Relaxed structures: Tl3InP2Bi2

In Tl3InP2Bi2, every Bi atom was replaced by As or Sb. Each began in the structure of Tl3InP2Bi2, and the atoms and the lattice relaxed within its symmetry.

Tl3InP2Bi2 (C2), relaxed in r2SCAN+rVV10+SOC:
{"group": "C2", "cell": {"a": 14.129, "b": 6.425, "c": 6.413, "beta": 116.78}, "sites": [["Bi", "4c", 0.123, 0.872, 0.8647], ["In", "2b", 0, 0.5748, 0.5], ["P", "4c", 0.1238, 0.3774, 0.3755], ["Tl", "2a", 0, 0.1647, 0], ["Tl", "4c", 0.2481, 0.6307, 0.2898]]}

Tl3InP2As2 (C2), relaxed in PBEsol:
{"group": "C2", "cell": {"a": 13.597, "b": 6.087, "c": 6.087, "beta": 116.55}, "sites": [["As", "4c", 0.1233, 0.8711, 0.8694], ["In", "2b", 0, 0.613, 0.5], ["P", "4c", 0.1234, 0.3787, 0.3772], ["Tl", "2a", 0, 0.1365, 0], ["Tl", "4c", 0.25, 0.6254, 0.2611]]}

Tl3InP2As2 (C2), relaxed in HSE06:
{"group": "C2", "cell": {"a": 13.63, "b": 6.102, "c": 6.102, "beta": 116.55}, "sites": [["As", "4c", 0.1234, 0.8715, 0.87], ["In", "2b", 0, 0.6133, 0.5], ["P", "4c", 0.1236, 0.3783, 0.377], ["Tl", "2a", 0, 0.1361, 0], ["Tl", "4c", 0.25, 0.6254, 0.2608]]}

Tl3InP2Sb2 (C2), relaxed in PBEsol:
{"group": "C2", "cell": {"a": 13.983, "b": 6.312, "c": 6.303, "beta": 116.65}, "sites": [["In", "2b", 0, 0.5888, 0.5], ["P", "4c", 0.1236, 0.3782, 0.3768], ["Sb", "4c", 0.1231, 0.8715, 0.8686], ["Tl", "2a", 0, 0.1578, 0], ["Tl", "4c", 0.2496, 0.6269, 0.2818]]}

Tl3InP2Sb2 (C2), relaxed in r2SCAN+rVV10+SOC:
{"group": "C2", "cell": {"a": 13.952, "b": 6.292, "c": 6.285, "beta": 116.61}, "sites": [["In", "2b", 0, 0.5897, 0.5], ["P", "4c", 0.1238, 0.3777, 0.3767], ["Sb", "4c", 0.1235, 0.8721, 0.8702], ["Tl", "2a", 0, 0.1579, 0], ["Tl", "4c", 0.2497, 0.6264, 0.282]]}

Tl3InP2Sb2 (C2), relaxed in HSE06:
{"group": "C2", "cell": {"a": 14.032, "b": 6.328, "c": 6.321, "beta": 116.63}, "sites": [["In", "2b", 0, 0.5898, 0.5], ["P", "4c", 0.1238, 0.378, 0.3767], ["Sb", "4c", 0.1233, 0.8719, 0.8694], ["Tl", "2a", 0, 0.157, 0], ["Tl", "4c", 0.2497, 0.6267, 0.281]]}

Tl3InP2Sb2 (C2), held on the lattice of Tl3InP2Bi2, relaxed in r2SCAN:
{"group": "C2", "cell": {"a": 14.233, "b": 6.472, "c": 6.453, "beta": 116.83}, "sites": [["In", "2b", 0, 0.5897, 0.5], ["P", "4c", 0.1233, 0.379, 0.3774], ["Sb", "4c", 0.1231, 0.8711, 0.8683], ["Tl", "2a", 0, 0.1568, 0], ["Tl", "4c", 0.2497, 0.6267, 0.2808]]}

Tl3InP2Sb2 (C2), held on the lattice of Tl3InP2Bi2, relaxed in PBEsol:
{"group": "C2", "cell": {"a": 14.132, "b": 6.437, "c": 6.416, "beta": 116.95}, "sites": [["In", "2b", 0, 0.589, 0.5], ["P", "4c", 0.1235, 0.3786, 0.3771], ["Sb", "4c", 0.123, 0.8715, 0.8683], ["Tl", "2a", 0, 0.1573, 0], ["Tl", "4c", 0.2496, 0.6267, 0.2812]]}

Tl3InP2Sb2 (C2), held on the lattice of Tl3InP2Bi2, relaxed in HSE06:
{"group": "C2", "cell": {"a": 14.192, "b": 6.448, "c": 6.432, "beta": 116.82}, "sites": [["In", "2b", 0, 0.59, 0.5], ["P", "4c", 0.1236, 0.3783, 0.3769], ["Sb", "4c", 0.1232, 0.8717, 0.8691], ["Tl", "2a", 0, 0.1565, 0], ["Tl", "4c", 0.2497, 0.6267, 0.2804]]}
